Relaxed structures: In2GaTe3

One point defect at a time was put into In2GaTe3: In vacancy; Te-on-In antisite. The perfect cell has 24 atoms. Its lattice was held, and the atoms relaxed.

A neutral Te-on-In antisite in In2GaTe3 (P-3m1), 24-atom cell, relaxed in r2SCAN (VASP):
{"group": "P3m1", "cell": {"a": 8.651, "c": 10.608}, "sites": [["Ga", "1a", 0, 0, 0.9921], ["Ga", "3d", 0.5004, 0.0009, 0.0012], ["In", "1c", "2/3", "1/3", 0.3258], ["In", "3d", 0.1668, 0.3336, 0.326], ["In", "3d", 0.3344, 0.1672, 0.674], ["Te", "1a", 0, 0, 0.5], ["Te", "1b", "1/3", "2/3", 0.1605], ["Te", "1b", "1/3", "2/3", 0.6759], ["Te", "1c", "2/3", "1/3", 0.8409], ["Te", "3d", 0.1621, 0.3242, 0.8464], ["Te", "3d", 0.331, 0.1655, 0.1591], ["Te", "3d", 0.5035, 0.0069, 0.4949]]}

A neutral Te-on-In antisite in In2GaTe3 (P-3m1), 24-atom cell, relaxed in PBEsol (VASP):
{"group": "P3m1", "cell": {"a": 8.544, "c": 10.487}, "sites": [["Ga", "1a", 0, 0, 0.9959], ["Ga", "3d", 0.5001, 0.0003, 0.0012], ["In", "1c", "2/3", "1/3", 0.3246], ["In", "3d", 0.1667, 0.3334, 0.326], ["In", "3d", 0.3344, 0.1672, 0.6741], ["Te", "1a", 0, 0, 0.5005], ["Te", "1b", "1/3", "2/3", 0.1566], ["Te", "1b", "1/3", "2/3", 0.6757], ["Te", "1c", "2/3", "1/3", 0.8444], ["Te", "3d", 0.1631, 0.3261, 0.848], ["Te", "3d", 0.3317, 0.1658, 0.1557], ["Te", "3d", 0.5032, 0.0065, 0.4958]]}
